Relaxed structures: Cu2S

In Cu2S, a fraction x of the Cu atoms was replaced by Ag. Every composition used one cell of 12 atoms with 8 of these sites, and the atoms and the lattice relaxed.

Cu2S (C2/m), relaxed in vdW-DF-C09 (SIESTA) (doubtful: it relaxed to a cell whose proportions differ from the given one's by over 8%):
{"group": "C2/m", "cell": {"a": 7.423, "b": 3.719, "c": 6.147, "beta": 99.48}, "sites": [["Cu", "4i", 0.0043, 0, 0.2683], ["Cu", "4i", 0.1629, 0.5, 0.5713], ["S", "4i", 0.1865, 0.5, 0.1946]]}

Cu7AgS4 (Cm), relaxed in r2SCAN+D3(BJ) (our DFT code):
{"group": "Cm", "cell": {"a": 13.637, "b": 3.725, "c": 7.57, "beta": 112.94}, "sites": [["Ag", "2a", 0.0994, 0, 0.118], ["Cu", "2a", 0.1401, 0.5, 0.6291], ["Cu", "2a", 0.2178, 0.5, 0.3772], ["Cu", "2a", 0.2193, 0, 0.8802], ["Cu", "2a", 0.285, 0.5, 0.1195], ["Cu", "2a", 0.2904, 0, 0.6205], ["Cu", "2a", 0.369, 0, 0.3681], ["Cu", "2a", 0.3702, 0.5, 0.8729], ["S", "2a", 0.1076, 0, 0.446], ["S", "2a", 0.111, 0.5, 0.8965], ["S", "2a", 0.3928, 0.5, 0.5842], ["S", "2a", 0.3973, 0, 0.0879]]}

Cu7AgS4 (Cm), relaxed in vdW-DF-C09 (SIESTA) (doubtful: it relaxed to a cell whose proportions differ from the given one's by over 8%):
{"group": "Cm", "cell": {"a": 12.877, "b": 3.687, "c": 7.83, "beta": 112.82}, "sites": [["Ag", "2a", 0.111, 0, 0.1239], ["Cu", "2a", 0.1479, 0.5, 0.6336], ["Cu", "2a", 0.217, 0, 0.8775], ["Cu", "2a", 0.2172, 0.5, 0.3788], ["Cu", "2a", 0.2807, 0.5, 0.1189], ["Cu", "2a", 0.2943, 0, 0.6279], ["Cu", "2a", 0.3614, 0, 0.3611], ["Cu", "2a", 0.3683, 0.5, 0.8744], ["S", "2a", 0.0966, 0.5, 0.879], ["S", "2a", 0.097, 0, 0.4368], ["S", "2a", 0.4022, 0.5, 0.5938], ["S", "2a", 0.4064, 0, 0.0943]]}

CuAgS (C2/m), relaxed in rVV10 (our DFT code) (doubtful):
{"group": "C2/m", "cell": {"a": 8.886, "b": 3.833, "c": 6.427, "beta": 109.21}, "sites": [["Ag", "4i", 0.0146, 0, 0.7511], ["Cu", "4i", 0.179, 0.5, 0.5722], ["S", "4i", 0.1914, 0.5, 0.2053]]}

CuAgS (C2/m), relaxed in r2SCAN+D3(BJ) (our DFT code):
{"group": "C2/m", "cell": {"a": 8.725, "b": 3.739, "c": 6.282, "beta": 109.93}, "sites": [["Ag", "4i", 0.0156, 0, 0.7551], ["Cu", "4i", 0.1776, 0.5, 0.5726], ["S", "4i", 0.1913, 0.5, 0.2059]]}

CuAgS (C2/m), relaxed in HSE06+D3(BJ) (our DFT code):
{"group": "C2/m", "cell": {"a": 8.585, "b": 3.745, "c": 6.21, "beta": 110.17}, "sites": [["Ag", "4i", 0.0178, 0, 0.7646], ["Cu", "4i", 0.1789, 0.5, 0.5763], ["S", "4i", 0.189, 0.5, 0.2024]]}

CuAgS (C2/m), relaxed in vdW-DF-C09 (SIESTA):
{"group": "C2/m", "cell": {"a": 8.925, "b": 3.67, "c": 6.087, "beta": 111.53}, "sites": [["Ag", "4i", 0.014, 0, 0.754], ["Cu", "4i", 0.1711, 0.5, 0.5713], ["S", "4i", 0.1884, 0.5, 0.1877]]}

CuAg7S4 (Cm), unstable to distortion according to a learned potential, relaxed in r2SCAN+D3(BJ) (our DFT code):
{"group": "Cm", "cell": {"a": 14.882, "b": 3.898, "c": 8.458, "beta": 115.43}, "sites": [["Ag", "2a", 0.1085, 0.5, 0.6373], ["Ag", "2a", 0.1117, 0, 0.1439], ["Ag", "2a", 0.2134, 0, 0.9128], ["Ag", "2a", 0.2652, 0.5, 0.1751], ["Ag", "2a", 0.2898, 0, 0.6655], ["Ag", "2a", 0.4188, 0, 0.3337], ["Ag", "2a", 0.432, 0.5, 0.8481], ["Cu", "2a", 0.2026, 0.5, 0.4283], ["S", "2a", 0.0908, 0.5, 0.9117], ["S", "2a", 0.1056, 0, 0.4267], ["S", "2a", 0.3689, 0.5, 0.5016], ["S", "2a", 0.3927, 0, 0.0154]]}

CuAg7S4 (Cm), unstable to distortion according to a learned potential, relaxed in HSE06+D3(BJ) (our DFT code):
{"group": "Cm", "cell": {"a": 14.593, "b": 3.875, "c": 8.262, "beta": 112.63}, "sites": [["Ag", "2a", 0.1005, 0.5, 0.64], ["Ag", "2a", 0.1121, 0, 0.1512], ["Ag", "2a", 0.2058, 0, 0.8997], ["Ag", "2a", 0.275, 0.5, 0.1664], ["Ag", "2a", 0.296, 0, 0.6565], ["Ag", "2a", 0.4256, 0, 0.3365], ["Ag", "2a", 0.4353, 0.5, 0.8526], ["Cu", "2a", 0.2009, 0.5, 0.4236], ["S", "2a", 0.091, 0.5, 0.9268], ["S", "2a", 0.1051, 0, 0.4371], ["S", "2a", 0.3685, 0.5, 0.4991], ["S", "2a", 0.3842, 0, 0.0104]]}

Ag2S (C2/m), relaxed in rVV10 (our DFT code) (doubtful):
{"group": "C2/m", "cell": {"a": 8.106, "b": 4.32, "c": 7.009, "beta": 97.43}, "sites": [["Ag", "4i", 0.023, 0, 0.796], ["Ag", "4i", 0.1698, 0.5, 0.5853], ["S", "4i", 0.1621, 0.5, 0.2078]]}

Ag2S (C2/m), relaxed in r2SCAN+D3(BJ) (our DFT code):
{"group": "C2/m", "cell": {"a": 7.87, "b": 4.273, "c": 6.868, "beta": 96.63}, "sites": [["Ag", "4i", 0.0242, 0, 0.7971], ["Ag", "4i", 0.1709, 0.5, 0.59], ["S", "4i", 0.1576, 0.5, 0.2125]]}

Ag2S (C2/m), relaxed in HSE06+D3(BJ) (our DFT code):
{"group": "C2/m", "cell": {"a": 7.775, "b": 4.233, "c": 6.915, "beta": 99.58}, "sites": [["Ag", "4i", 0.0468, 0, 0.8119], ["Ag", "4i", 0.1778, 0.5, 0.5964], ["S", "4i", 0.1394, 0.5, 0.2196]]}
